Relaxed structures: Al3NPAs

The amount of Ge in Al3NPAs was varied, by putting it in place of one As atom in cells of 54 and 24 atoms. In each cell the atoms and the lattice relaxed.

Ge substituting for As in Al3NPAs (P3m1), 11.1% Ge, relaxed in r2SCAN (VASP):
{"group": "R3m", "cell": {"a": 10.945, "c": 27.38}, "sites": [["Al", "3a", 0, 0, 0.2245], ["Al", "3a", 0, 0, 0.5568], ["Al", "3a", 0, 0, 0.8909], ["Al", "9b", 0.1085, 0.5543, 0.0099], ["Al", "9b", 0.1086, 0.5543, 0.6759], ["Al", "9b", 0.1095, 0.5548, 0.3424], ["Al", "9b", 0.2196, 0.1098, 0.0953], ["Al", "9b", 0.2216, 0.4433, 0.097], ["Al", "9b", 0.2219, 0.111, 0.7634], ["Al", "18c", 0.0004, 0.3328, 0.2243], ["As", "3a", 0, 0, 0.468], ["As", "3a", 0, 0, 0.802], ["As", "18c", 0.0014, 0.3339, 0.8021], ["Ge", "3a", 0, 0, 0.1364], ["N", "9b", 0.22, 0.4401, 0.6932], ["N", "9b", 0.2212, 0.4425, 0.0281], ["N", "9b", 0.222, 0.4441, 0.3613], ["P", "9b", 0.1108, 0.2217, 0.5899], ["P", "9b", 0.1109, 0.5555, 0.5902], ["P", "9b", 0.1111, 0.2222, 0.2579]]}

Ge substituting for As in Al3NPAs (P3m1), 11.1% Ge, relaxed in PBEsol (VASP):
{"group": "R3m", "cell": {"a": 10.906, "c": 27.558}, "sites": [["Al", "3a", 0, 0, 0.2257], ["Al", "3a", 0, 0, 0.5568], ["Al", "3a", 0, 0, 0.8911], ["Al", "9b", 0.1095, 0.5548, 0.676], ["Al", "9b", 0.1096, 0.5548, 0.0104], ["Al", "9b", 0.111, 0.5555, 0.3428], ["Al", "9b", 0.219, 0.1095, 0.0941], ["Al", "9b", 0.2214, 0.1107, 0.7627], ["Al", "9b", 0.2218, 0.4436, 0.0961], ["Al", "18c", 0.0005, 0.3328, 0.2243], ["As", "3a", 0, 0, 0.4683], ["As", "3a", 0, 0, 0.8026], ["As", "18c", 0.0021, 0.3347, 0.8023], ["Ge", "3a", 0, 0, 0.1378], ["N", "9b", 0.2207, 0.4414, 0.6925], ["N", "9b", 0.2215, 0.1107, 0.6942], ["N", "9b", 0.2216, 0.4433, 0.0276], ["P", "9b", 0.1105, 0.5553, 0.9253], ["P", "9b", 0.1108, 0.5554, 0.5906], ["P", "9b", 0.1108, 0.2217, 0.5904]]}

Ge substituting for As in Al3NPAs (P3m1), 25% Ge, relaxed in r2SCAN (VASP):
{"group": "P3m1", "cell": {"a": 7.261, "c": 9.191}, "sites": [["Al", "1a", 0, 0, 0.3426], ["Al", "1b", "1/3", "2/3", 0.6922], ["Al", "1c", "2/3", "1/3", 0.9579], ["Al", "3d", 0.1649, 0.3298, 0.9517], ["Al", "3d", 0.3355, 0.1678, 0.6949], ["Al", "3d", 0.5003, 0.0006, 0.3391], ["As", "3d", 0.0018, 0.5009, 0.0732], ["Ge", "1a", 0, 0, 0.0795], ["N", "1c", "2/3", "1/3", 0.7526], ["N", "3d", 0.1688, 0.3376, 0.7471], ["P", "1b", "1/3", "2/3", 0.4363], ["P", "3d", 0.3347, 0.1674, 0.4403]]}

Ge substituting for As in Al3NPAs (P3m1), 25% Ge, relaxed in PBEsol (VASP):
{"group": "P3m1", "cell": {"a": 7.233, "c": 9.253}, "sites": [["Al", "1a", 0, 0, 0.3447], ["Al", "1b", "1/3", "2/3", 0.6928], ["Al", "1c", "2/3", "1/3", 0.9553], ["Al", "3d", 0.165, 0.33, 0.9487], ["Al", "3d", 0.3358, 0.1679, 0.6961], ["Al", "3d", 0.5003, 0.0006, 0.3392], ["As", "3d", 0.0017, 0.5009, 0.074], ["Ge", "1a", 0, 0, 0.0821], ["N", "1c", "2/3", "1/3", 0.7511], ["N", "3d", 0.1686, 0.3372, 0.7453], ["P", "1b", "1/3", "2/3", 0.4377], ["P", "3d", 0.3354, 0.1677, 0.442]]}

Ge substituting for As in Al3NPAs (P3m1), 25% Ge, relaxed in PBE (GPAW):
{"group": "P3m1", "cell": {"a": 7.323, "c": 9.285}, "sites": [["Al", "1a", 0, 0, 0.3446], ["Al", "1b", "1/3", "2/3", 0.692], ["Al", "1c", "2/3", "1/3", 0.9572], ["Al", "3d", 0.1651, 0.3302, 0.9504], ["Al", "3d", 0.3358, 0.1679, 0.6955], ["Al", "3d", 0.5004, 0.0007, 0.3398], ["As", "3d", 0.0019, 0.5009, 0.0734], ["Ge", "1a", 0, 0, 0.0805], ["N", "1c", "2/3", "1/3", 0.7518], ["N", "3d", 0.1689, 0.3378, 0.7458], ["P", "1b", "1/3", "2/3", 0.4364], ["P", "3d", 0.335, 0.1675, 0.4409]]}
